Relaxed structures from a DFT study of C on O's site in Al2O3 (R-3c); C relaxed off the site, like an interstitial beside a vacancy

They can include metastable forms, forms that only their symmetry keeps from distorting, and reference structures, such as a clean host or a free molecule. Many lattices were held, and may come from another functional.

A supercell with the defect (32 Al, 1 C and 47 O atoms, charge +4), relaxed in r2SCAN:
80
Lattice="-4.7539 -8.2341 0 -9.5079 0 0 -4.7539 -2.7447 -8.6536" pbc="T T T"
Al -14.258 -8.229 -8.398
Al -9.476 -8.173 -8.387
Al -11.857 -4.184 -8.389
Al -7.21 -4.106 -8.39
Al -4.757 -2.743 -8.276
O -13.353 -9.613 -7.575
O -8.579 -9.591 -7.624
O -11.126 -8.358 -7.588
O -15.92 -8.32 -7.593
O -13.529 -6.742 -7.575
O -6.22 -5.445 -7.597
O -13.521 -4.235 -7.629
O -11.206 -2.653 -7.57
O -6.426 -2.632 -7.632
O -8.768 -6.736 -7.526
O -10.965 -5.511 -7.525
O -8.807 -4.219 -7.525
Al -11.886 -6.899 -6.721
Al -7.105 -6.818 -6.724
Al -9.546 -2.732 -6.718
Al -16.663 -9.535 -6.355
Al -11.885 -9.665 -6.298
Al -14.224 -5.443 -6.301
Al -9.519 -5.495 -6.112
O -10.165 -9.878 -5.381
O -15.06 -9.73 -5.441
O -12.585 -8.155 -5.436
O -7.873 -8.156 -5.411
O -10.424 -6.916 -5.375
O -15.178 -6.808 -5.441
O -12.626 -5.571 -5.405
O -7.831 -5.57 -5.38
O -10.307 -3.996 -5.375
O -5.412 -3.847 -5.435
O -8.063 -2.745 -5.408
C -4.671 -2.746 -5.408
Al -14.273 -8.229 -4.705
Al -9.47 -8.281 -4.516
Al -11.909 -4.188 -4.462
Al -7.131 -4.059 -4.518
Al -11.859 -6.905 -4.093
Al -7.132 -6.824 -4.096
Al -9.546 -2.757 -4.099
O -6.211 -8.211 -3.292
O -13.522 -6.985 -3.289
O -8.808 -1.268 -3.292
O -10.974 -8.279 -3.22
O -8.774 -6.979 -3.241
O -11.167 -5.401 -3.223
O -6.373 -5.363 -3.229
O -8.599 -4.11 -3.242
O -3.825 -4.132 -3.193
O -6.425 -2.856 -3.184
O -11.204 -2.834 -3.246
O -4.013 -1.253 -3.187
Al -4.756 -2.746 -2.541
Al -9.504 -5.495 -2.418
Al -4.722 -5.549 -2.429
Al -7.21 -1.383 -2.426
Al -2.349 -1.305 -2.427
Al -14.267 -8.234 -2.155
Al -9.495 -8.183 -1.911
Al -11.852 -4.157 -1.888
Al -7.19 -4.13 -1.912
O -7.855 -8.359 -1.081
O -10.235 -6.752 -1.078
O -12.828 -5.49 -1.081
O -8.057 -5.49 -1.081
O -10.235 -4.229 -1.085
O -5.439 -4.13 -1.146
O -7.856 -2.621 -1.082
O -3.219 -2.648 -1.143
O -5.613 -1.46 -1.137
O -12.724 -8.333 -1.021
O -5.439 -6.853 -1.016
O -10.368 -1.285 -1.025
Al -11.852 -6.822 -0.275
Al -7.19 -6.849 -0.25
Al -9.495 -2.796 -0.252
Al -4.759 -2.744 -0.008

A supercell with the defect (64 Al, 1 C and 95 O atoms, charge +4), relaxed in r2SCAN:
160
Lattice="9.5079 -5.4894 -4.3268 0 10.9788 -4.3268 9.5079 5.4894 4.3268" pbc="T T T"
Al 9.51 5.491 -8.222
Al 11.894 6.936 -6.352
Al 9.537 2.772 -6.297
Al 7.121 6.821 -6.294
O 11.15 0.132 -5.414
O 8.602 1.416 -5.413
O 6.427 2.666 -5.405
O 11.138 2.687 -5.406
O 13.483 4.233 -5.399
O 8.849 4.387 -5.434
O 6.23 5.489 -5.408
C 9.588 5.489 -5.408
O 8.849 6.59 -5.382
O 4.034 6.749 -5.414
O 13.483 6.745 -5.417
O 6.427 8.312 -5.411
O 11.138 8.29 -5.41
O 8.602 9.562 -5.403
O 13.327 9.592 -5.418
Al 9.501 0.028 -4.575
Al 4.775 8.222 -4.575
Al 14.241 8.223 -4.57
Al 11.894 4.042 -4.464
Al 7.121 4.157 -4.522
Al 9.537 8.206 -4.52
Al 9.5 -2.666 -4.075
Al 11.884 1.345 -4.085
Al 7.129 1.385 -4.09
Al 4.741 5.494 -4.088
Al 14.257 5.485 -4.089
Al 2.443 9.57 -4.074
Al 7.142 9.599 -4.088
Al 11.892 9.609 -4.083
Al 16.574 9.566 -4.075
O 10.436 -4.076 -3.285
O 5.471 1.262 -3.25
O 7.872 2.886 -3.264
O 12.569 5.374 -3.283
O 0.738 6.981 -3.254
O 8.07 8.207 -3.258
O 0.772 9.483 -3.287
O 17.331 11.068 -3.292
O 7.872 -2.887 -3.225
O 10.243 -1.246 -3.243
O 8.053 -0.001 -3.245
O 12.803 -0.001 -3.245
O 10.243 1.244 -3.246
O 14.975 1.258 -3.235
O 12.608 2.832 -3.216
O 3.11 2.87 -3.237
O 5.67 4.128 -3.234
O 10.436 4.075 -3.204
O 15.182 4.107 -3.249
O 3.105 5.384 -3.244
O 7.824 5.399 -3.197
O 5.463 6.975 -3.245
O 10.28 6.984 -3.202
O 14.987 6.974 -3.247
O 3.308 8.222 -3.241
O 12.816 8.245 -3.248
O 17.578 8.26 -3.232
O 5.479 9.493 -3.242
O 10.246 9.486 -3.235
O 14.971 9.492 -3.244
O 3.061 11.093 -3.206
O 7.863 11.097 -3.248
O 12.613 11.083 -3.245
O 10.437 12.335 -3.236
Al 9.51 5.487 -2.595
Al 7.129 -1.386 -2.4
Al 11.884 -1.346 -2.404
Al 4.747 2.746 -2.41
Al 9.5 2.665 -2.415
Al 14.274 2.734 -2.395
Al 2.384 6.858 -2.407
Al 7.066 6.901 -2.414
Al 11.951 6.897 -2.415
Al 16.649 6.868 -2.402
Al 4.749 10.982 -2.401
Al 9.509 10.981 -2.405
Al 14.249 10.973 -2.401
Al 4.769 0.001 -1.926
Al 9.501 -0.029 -1.914
Al 14.24 -0.003 -1.923
Al 11.913 4.046 -1.88
Al 2.388 4.144 -1.929
Al 7.058 4.123 -1.91
Al 16.63 4.129 -1.924
Al 4.734 8.244 -1.919
Al 14.283 8.246 -1.915
Al 9.547 8.293 -1.906
Al 7.126 12.339 -1.925
Al 11.895 12.33 -1.923
O 8.813 4.132 -1.195
O 11.034 5.558 -1.189
O 8.685 6.771 -1.19
O 3.815 -1.351 -1.076
O 6.411 -0.127 -1.081
O 11.15 -0.133 -1.075
O 15.905 -0.132 -1.108
O 4.028 1.476 -1.087
O 8.772 1.504 -1.082
O 13.536 1.483 -1.078
O 6.215 2.739 -1.078
O 10.948 2.724 -1.052
O 15.723 2.749 -1.084
O 1.44 2.764 -1.11
O 4.028 4.005 -1.085
O 13.536 4.012 -1.076
O 18.28 3.984 -1.081
O 6.397 5.62 -1.055
O 15.919 5.615 -1.082
O 13.323 6.839 -1.087
O 3.819 6.875 -1.071
O 6.424 8.117 -1.081
O 11.175 8.116 -1.055
O 8.772 9.716 -1.076
O 13.541 9.718 -1.075
O 6.188 10.978 -1.081
O 10.958 10.978 -1.081
O 8.772 12.24 -1.086
O 6.424 13.84 -1.082
O 11.175 13.841 -1.107
O 1.526 -0.07 -0.974
O 18.32 1.356 -0.967
O 8.685 15.185 -0.972
Al 2.405 1.442 -0.283
Al 16.566 1.366 -0.253
Al 9.547 13.663 -0.256
Al 11.896 1.344 -0.234
Al 7.122 1.359 -0.239
Al 4.732 5.492 -0.239
Al 14.276 5.488 -0.237
Al 7.126 9.617 -0.238
Al 11.895 9.626 -0.239
Al 9.506 5.489 -0.117
Al 14.255 2.743 0.247
Al 4.766 2.754 0.233
Al 9.509 10.975 0.242
Al 9.534 2.692 0.259
Al 7.075 6.862 0.256
Al 11.913 6.91 0.255
O 5.675 1.381 1.086
O 15.178 1.36 1.072
O 12.618 2.618 1.074
O 3.1 2.656 1.054
O 7.883 2.677 1.082
O 5.467 4.23 1.073
O 10.237 4.225 1.082
O 14.978 4.226 1.088
O 8.049 5.489 1.082
O 12.753 5.489 1.082
O 10.237 6.753 1.083
O 7.883 8.301 1.083
O 10.437 9.622 1.074
O 7.863 10.859 1.086
Al 7.075 4.116 1.908
Al 11.913 4.068 1.909
Al 9.534 8.286 1.906
Al 9.506 5.489 2.281

A supercell with the defect (32 Al, 1 C and 47 O atoms, charge +4), relaxed in HSE06:
80
Lattice="-4.7509 -8.2288 0 -9.5018 0 0 -4.7509 -2.7429 -8.6486" pbc="T T T"
Al -14.246 -8.224 -8.392
Al -9.466 -8.169 -8.381
Al -11.846 -4.182 -8.383
Al -7.202 -4.104 -8.384
Al -4.751 -2.742 -8.27
O -13.341 -9.608 -7.57
O -8.569 -9.586 -7.62
O -11.115 -8.354 -7.583
O -15.906 -8.315 -7.589
O -13.517 -6.738 -7.57
O -6.212 -5.441 -7.592
O -13.509 -4.233 -7.626
O -11.196 -2.652 -7.564
O -6.419 -2.631 -7.629
O -8.759 -6.733 -7.52
O -10.954 -5.509 -7.519
O -8.798 -4.218 -7.519
Al -11.875 -6.897 -6.718
Al -7.096 -6.813 -6.72
Al -9.538 -2.731 -6.715
Al -16.648 -9.528 -6.353
Al -11.875 -9.66 -6.295
Al -14.211 -5.44 -6.297
Al -9.51 -5.492 -6.104
O -10.152 -9.879 -5.377
O -15.048 -9.724 -5.439
O -12.573 -8.151 -5.433
O -7.864 -8.153 -5.408
O -10.414 -6.914 -5.37
O -15.165 -6.803 -5.439
O -12.614 -5.567 -5.401
O -7.822 -5.567 -5.375
O -10.298 -3.994 -5.37
O -5.403 -3.84 -5.432
O -8.054 -2.745 -5.404
C -4.67 -2.745 -5.404
Al -14.26 -8.225 -4.705
Al -9.46 -8.278 -4.513
Al -11.897 -4.188 -4.457
Al -7.124 -4.058 -4.514
Al -11.847 -6.903 -4.088
Al -7.124 -6.82 -4.091
Al -9.538 -2.757 -4.095
O -6.204 -8.207 -3.29
O -13.51 -6.981 -3.288
O -8.799 -1.268 -3.29
O -10.963 -8.276 -3.218
O -8.765 -6.976 -3.238
O -11.156 -5.399 -3.22
O -6.365 -5.36 -3.226
O -8.59 -4.108 -3.239
O -3.818 -4.13 -3.189
O -6.418 -2.856 -3.179
O -11.195 -2.834 -3.244
O -4.007 -1.253 -3.183
Al -4.75 -2.745 -2.539
Al -9.495 -5.492 -2.417
Al -4.715 -5.546 -2.428
Al -7.202 -1.383 -2.425
Al -2.344 -1.305 -2.427
Al -14.255 -8.23 -2.154
Al -9.485 -8.18 -1.907
Al -11.842 -4.155 -1.884
Al -7.181 -4.128 -1.909
O -7.846 -8.356 -1.08
O -10.225 -6.749 -1.077
O -12.817 -5.487 -1.08
O -8.048 -5.487 -1.08
O -10.225 -4.227 -1.084
O -5.432 -4.128 -1.145
O -7.847 -2.62 -1.08
O -3.213 -2.647 -1.141
O -5.606 -1.46 -1.135
O -12.712 -8.329 -1.02
O -5.432 -6.85 -1.015
O -10.357 -1.285 -1.025
Al -11.842 -6.819 -0.277
Al -7.181 -6.846 -0.252
Al -9.485 -2.794 -0.253
Al -4.753 -2.744 -0.006

A supercell with the defect (32 Al, 1 C and 47 O atoms, charge +4), relaxed in PBEsol:
80
Lattice="-4.7727 -8.2666 0 -9.5455 0 0 -4.7727 -2.7555 -8.6721" pbc="T T T"
Al -14.313 -8.264 -8.412
Al -9.51 -8.207 -8.403
Al -11.9 -4.202 -8.406
Al -7.234 -4.125 -8.404
Al -4.773 -2.757 -8.28
O -13.401 -9.653 -7.59
O -8.61 -9.63 -7.633
O -15.981 -8.36 -7.606
O -11.167 -8.396 -7.603
O -13.579 -6.77 -7.591
O -6.238 -5.468 -7.611
O -13.569 -4.257 -7.639
O -11.248 -2.665 -7.587
O -6.451 -2.644 -7.639
O -8.8 -6.764 -7.54
O -11.003 -5.535 -7.54
O -8.839 -4.239 -7.538
Al -11.928 -6.928 -6.738
Al -7.129 -6.852 -6.74
Al -9.582 -2.744 -6.735
Al -16.734 -9.587 -6.355
Al -11.931 -9.703 -6.307
Al -14.276 -5.471 -6.312
Al -9.552 -5.517 -6.121
O -15.116 -9.772 -5.45
O -15.236 -6.835 -5.451
O -10.191 -9.923 -5.391
O -12.628 -8.188 -5.446
O -7.899 -8.186 -5.421
O -10.463 -6.945 -5.387
O -12.671 -5.598 -5.417
O -7.855 -5.594 -5.392
O -10.345 -4.01 -5.389
O -5.42 -3.859 -5.448
O -8.093 -2.757 -5.419
C -4.681 -2.758 -5.418
Al -14.325 -8.264 -4.717
Al -9.503 -8.31 -4.527
Al -11.961 -4.192 -4.484
Al -7.158 -4.077 -4.53
Al -11.902 -6.928 -4.098
Al -7.156 -6.852 -4.101
Al -9.582 -2.769 -4.104
O -6.23 -8.244 -3.299
O -13.572 -7.013 -3.297
O -11.246 -2.846 -3.25
O -8.84 -1.271 -3.3
O -11.011 -8.311 -3.228
O -8.806 -7.008 -3.247
O -11.21 -5.417 -3.232
O -6.395 -5.381 -3.236
O -8.628 -4.126 -3.249
O -3.837 -4.149 -3.206
O -6.449 -2.867 -3.198
O -4.023 -1.255 -3.2
Al -4.772 -2.755 -2.558
Al -4.737 -5.571 -2.436
Al -9.54 -5.516 -2.427
Al -7.234 -1.387 -2.434
Al -2.354 -1.311 -2.433
Al -14.319 -8.266 -2.155
Al -9.528 -8.217 -1.91
Al -11.896 -4.174 -1.892
Al -7.214 -4.146 -1.913
O -7.881 -8.396 -1.082
O -10.272 -6.778 -1.08
O -12.878 -5.512 -1.083
O -8.088 -5.513 -1.083
O -10.271 -4.249 -1.086
O -5.457 -4.15 -1.15
O -3.227 -2.658 -1.146
O -7.882 -2.63 -1.085
O -5.633 -1.467 -1.142
O -12.768 -8.369 -1.022
O -5.457 -6.88 -1.015
O -10.406 -1.291 -1.024
Al -11.896 -6.851 -0.275
Al -7.214 -6.878 -0.253
Al -9.529 -2.808 -0.256
Al -4.774 -2.757 -0.012
